Relaxed structures: InAl3O6

The amount of N in InAl3O6 was varied, by putting it in place of one O atom (4-fold site) in cells of 20 and 10 atoms. In each cell the atoms and the lattice relaxed.

N substituting for O (4-fold site) in InAl3O6 (R3), 8.33% N, spin-polarized, relaxed in PBEsol (Quantum ESPRESSO):
20
Lattice="-4.964 0.0165 -0.0306 -2.4677 -4.3183 -0.0434 0.0456 2.9426 8.9394" pbc="T T T"
Al -2.448 -1.369 0.222
O -3.328 -2.894 0.98
O -5.679 -1.441 1.012
O -3.273 0.127 1.054
Al -4.944 0.04 1.917
In -4.934 -2.841 2.659
O -6.892 -2.941 3.291
O -4.055 -1.104 3.317
O -1.397 -0.168 3.34
Al -2.459 -1.411 4.248
Al -4.944 0.031 4.66
O -5.841 -1.47 5.415
O -3.229 -0.014 5.436
O -0.816 1.541 5.511
Al -2.496 1.454 6.388
In -2.446 -1.403 7.108
O -4.382 -1.451 7.793
N -1.545 0.342 7.753
O -3.857 1.305 7.808
Al -4.897 0.074 8.741

N substituting for O (4-fold site) in InAl3O6 (R3), 16.7% N, spin-polarized, relaxed in PBEsol (Quantum ESPRESSO):
10
Lattice="-4.98 0.043 -0.0706 -2.4529 -4.3345 -0.0915 2.541 1.4888 4.5199" pbc="T T T"
Al -2.453 -1.379 0.187
O -3.32 -2.923 0.9
O -0.736 -1.469 0.987
O -3.294 0.118 1.045
Al -0.017 -0.003 1.945
In -4.927 -2.836 2.592
N -4.031 -1.093 3.241
O -1.894 -2.916 3.307
O -1.377 -0.134 3.336
Al -2.412 -1.378 4.248
